Relaxed structures: Y2Sc3N5

In Y2Sc3N5, every Sc atom was replaced by Al or Ga. Each began in the structure of Y2Sc3N5, and the atoms and the lattice relaxed within its symmetry.

Y2Sc3N5 (I4/mmm), relaxed in r2SCAN (VASP):
{"group": "I4/mmm", "cell": {"a": 3.322, "c": 23.289}, "sites": [["N", "2a", 0, 0, 0], ["N", "4e", 0, 0, 0.1946], ["N", "4e", 0, 0, 0.4058], ["Sc", "2b", 0, 0, 0.5], ["Sc", "4e", 0, 0, 0.0946], ["Y", "4e", 0, 0, 0.3043]]}

Y2Al3N5 (I4/mmm), unstable to distortion according to a learned potential, relaxed in PBEsol (VASP):
{"group": "I4/mmm", "cell": {"a": 3.243, "c": 21.323}, "sites": [["Al", "2b", 0, 0, 0.5], ["Al", "4e", 0, 0, 0.0896], ["N", "2a", 0, 0, 0], ["N", "4e", 0, 0, 0.1879], ["N", "4e", 0, 0, 0.4128], ["Y", "4e", 0, 0, 0.3095]]}

Y2Al3N5 (I4/mmm), unstable to distortion according to a learned potential, relaxed in r2SCAN (VASP):
{"group": "I4/mmm", "cell": {"a": 3.259, "c": 21.363}, "sites": [["Al", "2b", 0, 0, 0.5], ["Al", "4e", 0, 0, 0.0888], ["N", "2a", 0, 0, 0], ["N", "4e", 0, 0, 0.1865], ["N", "4e", 0, 0, 0.4135], ["Y", "4e", 0, 0, 0.3103]]}

Y2Al3N5 (I4/mmm), unstable to distortion according to a learned potential, relaxed in PBE (CP2K):
{"group": "I4/mmm", "cell": {"a": 3.282, "c": 21.464}, "sites": [["Al", "2b", 0, 0, 0.5], ["Al", "4e", 0, 0, 0.089], ["N", "2a", 0, 0, 0], ["N", "4e", 0, 0, 0.1869], ["N", "4e", 0, 0, 0.4134], ["Y", "4e", 0, 0, 0.3103]]}

Y2Ga3N5 (I4/mmm), unstable to distortion according to a learned potential, relaxed in r2SCAN (VASP):
{"group": "I4/mmm", "cell": {"a": 3.333, "c": 21.533}, "sites": [["Ga", "2b", 0, 0, 0.5], ["Ga", "4e", 0, 0, 0.0911], ["N", "2a", 0, 0, 0], ["N", "4e", 0, 0, 0.1914], ["N", "4e", 0, 0, 0.4119], ["Y", "4e", 0, 0, 0.3094]]}

Y2Ga3N5 (I4/mmm), unstable to distortion according to a learned potential, relaxed in PBE (CP2K):
{"group": "I4/mmm", "cell": {"a": 3.362, "c": 21.73}, "sites": [["Ga", "2b", 0, 0, 0.5], ["Ga", "4e", 0, 0, 0.0915], ["N", "2a", 0, 0, 0], ["N", "4e", 0, 0, 0.1925], ["N", "4e", 0, 0, 0.4116], ["Y", "4e", 0, 0, 0.3091]]}

Y2Ga3N5 (I4/mmm), held on the lattice of Y2Sc3N5, relaxed in PBEsol (VASP):
{"group": "I4/mmm", "cell": {"a": 3.294, "c": 23.09}, "sites": [["Ga", "2b", 0, 0, 0.5], ["Ga", "4e", 0, 0, 0.0876], ["N", "2a", 0, 0, 0], ["N", "4e", 0, 0, 0.1862], ["N", "4e", 0, 0, 0.4147], ["Y", "4e", 0, 0, 0.3153]]}

Y2Ga3N5 (I4/mmm), held on the lattice of Y2Sc3N5, relaxed in r2SCAN (VASP):
{"group": "I4/mmm", "cell": {"a": 3.322, "c": 23.29}, "sites": [["Ga", "2b", 0, 0, 0.5], ["Ga", "4e", 0, 0, 0.086], ["N", "2a", 0, 0, 0], ["N", "4e", 0, 0, 0.1813], ["N", "4e", 0, 0, 0.4162], ["Y", "4e", 0, 0, 0.3189]]}

Y2Ga3N5 (I4/mmm), held on the lattice of Y2Sc3N5, relaxed in PBE (CP2K):
{"group": "I4/mmm", "cell": {"a": 3.331, "c": 23.327}, "sites": [["Ga", "2b", 0, 0, 0.5], ["Ga", "4e", 0, 0, 0.0875], ["N", "2a", 0, 0, 0], ["N", "4e", 0, 0, 0.1882], ["N", "4e", 0, 0, 0.4142], ["Y", "4e", 0, 0, 0.314]]}
